Relaxed structures: TaW3S2Se6

The amount of Sb in TaW3S2Se6 was varied, by putting it in place of one Se atom (site 2 of 3) in cells of 48 and 12 atoms. In each cell the atoms and the lattice relaxed.

TaW3S2Se6 (P-6m2), relaxed in r2SCAN+D3(BJ) (our DFT code):
{"group": "P-6m2", "cell": {"a": 3.301, "c": 25.749}, "sites": [["S", "2i", "2/3", "1/3", 0.187], ["Se", "2h", "1/3", "2/3", 0.0664], ["Se", "2h", "1/3", "2/3", 0.4354], ["Se", "2i", "2/3", "1/3", 0.3104], ["Ta", "1e", "2/3", "1/3", 0], ["W", "1f", "2/3", "1/3", 0.5], ["W", "2h", "1/3", "2/3", 0.2454]]}

TaW3S2Se6 (P-6m2), relaxed in rVV10 (our DFT code):
{"group": "P-6m2", "cell": {"a": 3.352, "c": 25.952}, "sites": [["S", "2i", "2/3", "1/3", 0.1866], ["Se", "2h", "1/3", "2/3", 0.0671], ["Se", "2h", "1/3", "2/3", 0.4346], ["Se", "2i", "2/3", "1/3", 0.3112], ["Ta", "1e", "2/3", "1/3", 0], ["W", "1f", "2/3", "1/3", 0.5], ["W", "2h", "1/3", "2/3", 0.2453]]}

TaW3S2Se6 (P-6m2), relaxed in HSE06+D3(BJ) (our DFT code):
{"group": "P-6m2", "cell": {"a": 3.244, "c": 24.721}, "sites": [["S", "2i", "2/3", "1/3", 0.185], ["Se", "2h", "1/3", "2/3", 0.0693], ["Se", "2h", "1/3", "2/3", 0.4326], ["Se", "2i", "2/3", "1/3", 0.3137], ["Ta", "1e", "2/3", "1/3", 0], ["W", "1f", "2/3", "1/3", 0.5], ["W", "2h", "1/3", "2/3", 0.246]]}

TaW3S2Se6 (P-6m2), relaxed in optB88-vdW (CP2K):
{"group": "P-6m2", "cell": {"a": 3.338, "c": 26.216}, "sites": [["S", "2i", "2/3", "1/3", 0.1867], ["Se", "2h", "1/3", "2/3", 0.066], ["Se", "2h", "1/3", "2/3", 0.4356], ["Se", "2i", "2/3", "1/3", 0.3094], ["Ta", "1e", "2/3", "1/3", 0], ["W", "1f", "2/3", "1/3", 0.5], ["W", "2h", "1/3", "2/3", 0.2445]]}

Sb substituting for Se (site 2 of 3) in TaW3S2Se6 (P-6m2), 4.17% Sb, relaxed in r2SCAN+D3(BJ) (our DFT code):
{"group": "P3m1", "cell": {"a": 6.621, "c": 25.746}, "sites": [["S", "1a", 0, 0, 0.1863], ["S", "1a", 0, 0, 0.8145], ["S", "3d", 0.0027, 0.5013, 0.8154], ["S", "3d", 0.5, 0, 0.1863], ["Sb", "1a", 0, 0, 0.6818], ["Se", "1a", 0, 0, 0.3094], ["Se", "1b", "1/3", "2/3", 0.0666], ["Se", "1b", "1/3", "2/3", 0.4342], ["Se", "1b", "1/3", "2/3", 0.5632], ["Se", "1b", "1/3", "2/3", 0.9337], ["Se", "3d", 0.3329, 0.1664, 0.4342], ["Se", "3d", 0.3335, 0.1667, 0.934], ["Se", "3d", 0.3335, 0.1668, 0.0663], ["Se", "3d", 0.3343, 0.1672, 0.5631], ["Se", "3d", 0.5, 0, 0.3094], ["Se", "3d", 0.5003, 0.0007, 0.6929], ["Ta", "1a", 0, 0, 0.0002], ["Ta", "3d", 0.0011, 0.5005, 0.0001], ["W", "1a", 0, 0, 0.4989], ["W", "1b", "1/3", "2/3", 0.2445], ["W", "1b", "1/3", "2/3", 0.7575], ["W", "3d", 0.0001, 0.5001, 0.4985], ["W", "3d", 0.3333, 0.1667, 0.2445], ["W", "3d", 0.3342, 0.1671, 0.7581]]}

Sb substituting for Se (site 2 of 3) in TaW3S2Se6 (P-6m2), 4.17% Sb, relaxed in rVV10 (our DFT code):
{"group": "P3m1", "cell": {"a": 6.722, "c": 25.989}, "sites": [["S", "1a", 0, 0, 0.186], ["S", "1a", 0, 0, 0.8151], ["S", "3d", 0.0026, 0.5013, 0.8159], ["S", "3d", 0.5, 0, 0.186], ["Sb", "1a", 0, 0, 0.681], ["Se", "1a", 0, 0, 0.3101], ["Se", "1b", "1/3", "2/3", 0.0673], ["Se", "1b", "1/3", "2/3", 0.4331], ["Se", "1b", "1/3", "2/3", 0.5637], ["Se", "1b", "1/3", "2/3", 0.9333], ["Se", "3d", 0.3329, 0.1664, 0.4333], ["Se", "3d", 0.3334, 0.1667, 0.9333], ["Se", "3d", 0.3334, 0.1667, 0.0672], ["Se", "3d", 0.3345, 0.1673, 0.5635], ["Se", "3d", 0.5, 0, 0.3101], ["Se", "3d", 0.5004, 0.0007, 0.6924], ["Ta", "1a", 0, 0, 0.0003], ["Ta", "3d", 0.0003, 0.5002, 0.0002], ["W", "1a", 0, 0, 0.4986], ["W", "1b", "1/3", "2/3", 0.2445], ["W", "1b", "1/3", "2/3", 0.7577], ["W", "3d", 0.0002, 0.5001, 0.4983], ["W", "3d", 0.3333, 0.1667, 0.2445], ["W", "3d", 0.3339, 0.1669, 0.7584]]}

Sb substituting for Se (site 2 of 3) in TaW3S2Se6 (P-6m2), 4.17% Sb, relaxed in HSE06+D3(BJ) (our DFT code):
{"group": "P3m1", "cell": {"a": 6.505, "c": 24.677}, "sites": [["S", "1a", 0, 0, 0.1846], ["S", "1a", 0, 0, 0.8157], ["S", "3d", 0.0032, 0.5016, 0.8166], ["S", "3d", 0.5001, 0.0001, 0.1847], ["Sb", "1a", 0, 0, 0.678], ["Se", "1a", 0, 0, 0.3133], ["Se", "1b", "1/3", "2/3", 0.07], ["Se", "1b", "1/3", "2/3", 0.4322], ["Se", "1b", "1/3", "2/3", 0.5671], ["Se", "1b", "1/3", "2/3", 0.9295], ["Se", "3d", 0, 0.5, 0.3133], ["Se", "3d", 0.3329, 0.1665, 0.4323], ["Se", "3d", 0.3339, 0.1669, 0.0688], ["Se", "3d", 0.3341, 0.167, 0.9307], ["Se", "3d", 0.3342, 0.1671, 0.5669], ["Se", "3d", 0.5005, 0.0011, 0.6884], ["Ta", "1a", 0, 0, 0.9997], ["Ta", "3d", 0.0046, 0.5023, 0.9997], ["W", "1a", 0, 0, 0.4998], ["W", "1b", "1/3", "2/3", 0.2455], ["W", "1b", "1/3", "2/3", 0.7558], ["W", "3d", 0.0002, 0.5001, 0.4995], ["W", "3d", 0.3333, 0.1666, 0.2455], ["W", "3d", 0.3353, 0.1676, 0.7566]]}

Sb substituting for Se (site 2 of 3) in TaW3S2Se6 (P-6m2), 4.17% Sb, relaxed in optB88-vdW (CP2K):
{"group": "P3m1", "cell": {"a": 6.695, "c": 26.269}, "sites": [["S", "1a", 0, 0, 0.1859], ["S", "1a", 0, 0, 0.8154], ["S", "3d", 0.0023, 0.5011, 0.8162], ["S", "3d", 0.5, 0, 0.1859], ["Sb", "1a", 0, 0, 0.683], ["Se", "1a", 0, 0, 0.3081], ["Se", "1b", "1/3", "2/3", 0.0661], ["Se", "1b", "1/3", "2/3", 0.4339], ["Se", "1b", "1/3", "2/3", 0.5624], ["Se", "1b", "1/3", "2/3", 0.9346], ["Se", "3d", 0.3329, 0.1665, 0.434], ["Se", "3d", 0.3334, 0.1667, 0.9347], ["Se", "3d", 0.3334, 0.1667, 0.066], ["Se", "3d", 0.3344, 0.1672, 0.5622], ["Se", "3d", 0.5, 0, 0.3081], ["Se", "3d", 0.5003, 0.0006, 0.6947], ["Ta", "1a", 0, 0, 0.0003], ["Ta", "3d", 0.0003, 0.5002, 0.0003], ["W", "1a", 0, 0, 0.4983], ["W", "1b", "1/3", "2/3", 0.2435], ["W", "1b", "1/3", "2/3", 0.759], ["W", "3d", 0.0002, 0.5001, 0.498], ["W", "3d", 0.3333, 0.1667, 0.2434], ["W", "3d", 0.3338, 0.1669, 0.7596]]}

Sb substituting for Se (site 2 of 3) in TaW3S2Se6 (P-6m2), 16.7% Sb, relaxed in r2SCAN+D3(BJ) (our DFT code):
12
Lattice="3.2949 0 0 -1.6474 2.8535 0 0 0 26.2637" pbc="T T T"
Ta 1.647 0.951 0.09
Se 0 1.902 1.801
S 1.647 0.951 4.883
W 0 1.902 6.386
Se 1.647 0.951 8.063
Se 0 1.902 11.281
W 1.647 0.951 12.945
Se 0 1.902 14.612
Sb 1.647 0.951 18.011
W 0 1.902 20.145
S 1.647 0.951 21.59
Se 0 1.902 24.643

Sb substituting for Se (site 2 of 3) in TaW3S2Se6 (P-6m2), 16.7% Sb, relaxed in rVV10 (our DFT code):
12
Lattice="3.3467 0 0 -1.6734 2.8984 0 0 0 26.5143" pbc="T T T"
Ta 1.673 0.966 0.095
Se 0 1.932 1.84
S 1.673 0.966 4.923
W 0 1.932 6.447
Se 1.673 0.966 8.157
Se 0 1.932 11.363
W 1.673 0.966 13.06
Se 0 1.932 14.761
Sb 1.673 0.966 18.167
W 0 1.932 20.34
S 1.673 0.966 21.811
Se 0 1.932 24.865

Sb substituting for Se (site 2 of 3) in TaW3S2Se6 (P-6m2), 16.7% Sb, relaxed in HSE06+D3(BJ) (our DFT code):
12
Lattice="3.2286 0 0 -1.6143 2.796 0 0 0 25.2693" pbc="T T T"
Ta 1.614 0.932 0.089
Se 0 1.864 1.812
S 1.614 0.932 4.666
W 0 1.864 6.177
Se 1.614 0.932 7.857
Se 0 1.864 10.795
W 1.614 0.932 12.465
Se 0 1.864 14.139
Sb 1.614 0.932 17.189
W 0 1.864 19.337
S 1.614 0.932 20.813
Se 0 1.864 23.642

Sb substituting for Se (site 2 of 3) in TaW3S2Se6 (P-6m2), 16.7% Sb, relaxed in optB88-vdW (CP2K):
12
Lattice="3.3399 0 0 -1.67 2.8925 0 0 0 26.7718" pbc="T T T"
Ta 1.67 0.964 0.095
Se 0 1.928 1.825
S 1.67 0.964 4.973
W 0 1.928 6.487
Se 1.67 0.964 8.186
Se 0 1.928 11.495
W 1.67 0.964 13.181
Se 0 1.928 14.869
Sb 1.67 0.964 18.403
W 0 1.928 20.57
S 1.67 0.964 22.023
Se 0 1.928 25.138
